Relaxed structures: TiVZn6

One point defect at a time was put into TiVZn6: Zn vacancy (site 2 of 2); Ti-on-Zn antisite (site 2 of 2). The perfect cell has 24 atoms. Its lattice was held, and the atoms relaxed.

TiVZn6 (P-6m2), relaxed in r2SCAN:
{"group": "P-6m2", "cell": {"a": 5.504, "c": 4.258}, "sites": [["Ti", "1a", 0, 0, 0], ["V", "1d", "1/3", "2/3", 0.5], ["Zn", "3j", 0.0001, 0.5, 0], ["Zn", "3k", 0.3387, 0.1694, 0.5]]}

TiVZn6 (P-6m2), relaxed in PBEsol:
{"group": "P-6m2", "cell": {"a": 5.472, "c": 4.239}, "sites": [["Ti", "1a", 0, 0, 0], ["V", "1d", "1/3", "2/3", 0.5], ["Zn", "3j", 0.0004, 0.5002, 0], ["Zn", "3k", 0.3382, 0.1691, 0.5]]}

A neutral Zn vacancy (site 2 of 2) in TiVZn6 (P-6m2), 24-atom cell, spin-polarized, relaxed in r2SCAN:
23
Lattice="5.5042 0 4.258 -2.7521 4.7667 4.258 -2.7521 -4.7667 4.258" pbc="T T T"
Zn -1.356 -2.396 4.248
Zn 2.758 0.035 4.246
Zn 1.349 -2.406 4.27
Ti 0.011 -0.006 4.258
Zn -1.395 2.38 4.253
Zn 1.397 2.373 4.268
Zn -1.303 -3.968 6.37
Zn 0.033 -1.655 6.404
V -2.736 -1.598 6.387
V 2.757 -1.597 6.39
Zn -4.122 0.794 6.377
Zn -1.399 0.807 6.395
Zn 1.377 0.784 6.413
Zn 4.105 0.808 6.379
Zn -2.742 3.183 6.361
V 0.009 3.178 6.384
Zn 2.756 3.173 6.397
Ti 2.728 -4.737 8.465
Zn 1.356 -2.386 8.515
Zn -2.76 0.019 8.517
Zn 2.745 0.018 8.521
Zn 1.37 2.387 8.516
Ti -0.038 0.006 8.567

A neutral Zn vacancy (site 2 of 2) in TiVZn6 (P-6m2), 24-atom cell, spin-polarized, relaxed in PBEsol (doubtful):
23
Lattice="5.4716 0 4.2391 -2.7358 4.7385 4.2391 -2.7358 -4.7385 4.2391" pbc="T T T"
Zn -1.344 -2.379 4.24
Ti -0.001 0 4.239
Zn 2.739 0.001 4.214
Zn -1.382 2.375 4.229
Zn 1.389 2.353 4.238
Zn 1.369 -2.373 4.264
Zn -1.28 -3.96 6.342
Zn 4.085 0.812 6.344
V -0.001 3.129 6.332
Zn -2.725 3.161 6.333
V -2.73 -1.583 6.359
Zn 0.054 -1.649 6.375
V 2.762 -1.564 6.385
Zn -1.397 0.795 6.373
Zn 1.372 0.78 6.385
Zn 2.711 3.149 6.366
Ti 2.708 -4.707 8.416
Zn 1.358 -2.376 8.464
Zn -2.735 0.012 8.492
Ti -0.041 0.008 8.541
Zn 2.724 0.01 8.488
Zn 1.332 2.39 8.478
Zn 1.364 0.817 10.591
